Relaxed structures: Pt3NiZn

In Pt3NiZn, the spins of the Ni atoms were started parallel, alternating in sign from one plane of Ni to the next, or absent. Indices refer to the conventional cell of the ordered crystal (Cmcm). On the tetragonal axes of the simpler crystal in which Ni and Zn aren't told apart, (001) is of the type {110}. The atoms, the lattice and the sizes of the moments relaxed in each state.

Pt3NiZn (Cmcm), spins ferromagnetic, relaxed in PBEsol (VASP):
{"group": "Cmcm", "cell": {"a": 3.862, "b": 18.286, "c": 3.883}, "sites": [["Ni", "4c", 0, 0.1522, 0.75], ["Pt", "4c", 0, 0.0545, 0.25], ["Pt", "4c", 0, 0.2508, 0.25], ["Pt", "4c", 0, 0.4435, 0.25], ["Zn", "4c", 0, 0.3481, 0.75]]}

Pt3NiZn (Cmcm), spins alternating (001) planes, relaxed in r2SCAN (VASP):
{"group": "Cmcm", "cell": {"a": 3.896, "b": 18.345, "c": 3.919}, "sites": [["Ni", "4c", 0, 0.3475, 0.75], ["Pt", "4c", 0, 0.0573, 0.25], ["Pt", "4c", 0, 0.2494, 0.25], ["Pt", "4c", 0, 0.4449, 0.25], ["Zn", "4c", 0, 0.1517, 0.75]]}

Pt3NiZn (Cmcm), spins alternating (001) planes, relaxed in PBEsol (VASP):
{"group": "Cmcm", "cell": {"a": 3.869, "b": 18.272, "c": 3.877}, "sites": [["Ni", "4c", 0, 0.1522, 0.25], ["Pt", "4c", 0, 0.0543, 0.75], ["Pt", "4c", 0, 0.2508, 0.75], ["Pt", "4c", 0, 0.4433, 0.75], ["Zn", "4c", 0, 0.3481, 0.25]]}

Pt3NiZn (Cmcm), no spin, relaxed in r2SCAN (VASP):
{"group": "Cmcm", "cell": {"a": 3.895, "b": 18.346, "c": 3.901}, "sites": [["Ni", "4c", 0, 0.1523, 0.75], ["Pt", "4c", 0, 0.0546, 0.25], ["Pt", "4c", 0, 0.2509, 0.25], ["Pt", "4c", 0, 0.4427, 0.25], ["Zn", "4c", 0, 0.3481, 0.75]]}

Pt3NiZn (Cmcm), no spin, relaxed in PBEsol (VASP):
{"group": "Cmcm", "cell": {"a": 3.872, "b": 18.27, "c": 3.87}, "sites": [["Ni", "4c", 0, 0.1521, 0.25], ["Pt", "4c", 0, 0.0542, 0.75], ["Pt", "4c", 0, 0.2507, 0.75], ["Pt", "4c", 0, 0.4433, 0.75], ["Zn", "4c", 0, 0.348, 0.25]]}
